Orthorhombic SrLaAgS2Se from first principles

SrLaAgS2Se was built from BaLaAgS2Se (Cmcm) by replacing Ba by Pb, then replacing Pb by Sr.

We optimised the atoms and lattice with plane-wave HSE06 in VASP, keeping the symmetry. We then ran G0W0@r2SCAN (VASP) on the result. For comparison we relaxed it with r2SCAN (VASP).

Computing times, on virtual CPUs of a shared AMD EPYC server
Method | k-points | One run
HSE06 (VASP) | 3×3×1 | 6.5 min on 8 CPUs
r2SCAN (VASP) | 7×7×3 | 3.7 min on 16 CPUs
OFR2 (VASP) | 7×7×3 | 7.4 min on 6 CPUs
revPBE0 (VASP) | 4×4×2 | 23 min on 16 CPUs
G0W0@r2SCAN (VASP) | 4×4×1 | 60 min on 16 CPUs
evGW@r2SCAN (VASP) | 3×3×1 | 39 min on 16 CPUs
One run is the wall time to compute the 12-atom cell from scratch, at fixed geometry with those k-points, plus any analysis of its bands, orbitals and charges, which differs between methods. Semilocal runs correct the energies, forces and stresses of HSE06 (VASP) for a coarse k-mesh, and a single run's time leaves them out.

A machine-learned potential finds that this structure, once disturbed, distorts and gains at least 12 meV per atom. The G0W0@r2SCAN gap is rough, as its basis and k-mesh aren't fully converged. The formation energy's elemental references include the S8 molecule. The HSE06 k-mesh is coarse, which can put its gap about 0.1 eV off.

The crystal is orthorhombic (Cmcm). Its primitive cell in POSCAR format:
SrLaAgS2Se
1.0
2.0856 -6.8387 0
2.0856 6.8387 0
0 0 11.1304
S Se Ag Sr La
4 2 2 2 2
Direct
0.6341 0.3659 0.0742
0.3659 0.6341 0.9258
0.3659 0.6341 0.5742
0.6341 0.3659 0.4258
0.9001 0.0999 0.25
0.0999 0.9001 0.75
0.5185 0.4815 0.25
0.4815 0.5185 0.75
0.2327 0.7673 0.25
0.7673 0.2327 0.75
0 0 0
0 0 0.5

Band gap (eV): HSE06 gives 2.64, G0W0@r2SCAN gives 2.86, r2SCAN gives 2.17
Formation energy (eV/atom): HSE06 gives −1.777, r2SCAN gives −1.853
Volume per atom (Å³): HSE06 gives 26.46, r2SCAN gives 26.44
Harmonic-mean electron mass (m_e): r2SCAN gives 1.147

In HSE06 the gap is indirect; the valence edge is mainly Se p, Ag d and S p. evGW@r2SCAN tends to overestimate gaps. The self-consistent evGW@r2SCAN in the program VASP gives a band gap of 3.34 eV.

At 0 K, the machine-learned potential MACE-MPA-0 finds it unstable against strain.